Crystal record: SrAgAuSiTe3Se (P1)

SrAgAuSiTe3Se was built from SrAg2SiS3Se (P1) by replacing S by Te, then replacing 50% of the Ag by Au in an ordered pattern.

VASP relaxed the cell in r2SCAN, with PBE PAW potentials (Si, Se, Sr_sv, Ag, Te, Au), a 450 eV cutoff, Gaussian smearing of 0.02 eV. A copy was also relaxed with the hybrid HSE06 (VASP) and PBEsol (GPAW).

Computing times, on virtual CPUs of a shared Intel Xeon server
Method | k-points | One run
r2SCAN (VASP) | 4×5×4 | not given
PBEsol (GPAW) | 4×5×4 | 4.5 min on 2 CPUs
SCAN (GPAW) | 4×5×4 | 5.8 min on 8 CPUs
PBE0 (VASP) | 3×3×3 | not given
HSE06 (VASP) | 3×3×3 | not given
One run is the wall time to compute the 8-atom cell from scratch, at fixed geometry with those k-points, plus any analysis of its bands, orbitals and charges, which differs between methods. Semilocal runs correct the energies, forces and stresses of HSE06 (VASP) for a coarse k-mesh, and a single run's time leaves them out.

Spin-orbit coupling is left out of the properties listed below, though the crystal holds Te. The HSE06 k-mesh is coarse, which can put its gap about 0.05 eV off.

The crystal is triclinic (P1). Its primitive cell in POSCAR format:
SrAgAuSiTe3Se
1.0
6.9767 -0.1952 -0.329
-2.9394 6.1916 0.1165
-1.7406 -3.2528 5.7927
Si Te Se Sr Au Ag
1 3 1 1 1 1
Direct
0.718 0.5027 0.1946
0.3477 0.4959 0.1931
0.6516 0.0997 0.1654
0.7441 0.5204 0.8378
0.0661 0.8458 0.5323
0.2075 0.496 0.6633
0.0172 0.0156 0.0252
0.3644 0.02 0.3754

Property | Method and value
Band gap (eV) | r2SCAN gives 0.46, HSE06 gives 1.22, PBEsol gives 0.58
Formation energy (eV/atom) | r2SCAN gives −0.630, HSE06 gives −0.640, PBEsol gives −0.499
Volume per atom (Å³) | r2SCAN gives 30.36, HSE06 gives 31.08, PBEsol gives 28.55
Bulk modulus (GPa) | r2SCAN gives 16, PBEsol gives 27
Harmonic-mean electron mass (m_e) | r2SCAN gives 0.416

In r2SCAN the gap is direct. SG4 in the program VASP disagrees on the harmonic-mean electron mass, giving 0.576 m_e.

At 0 K, PBEsol finds no imaginary vibration at the zone centre, though PBEsol in the program VASP finds almost no stiffness against one strain.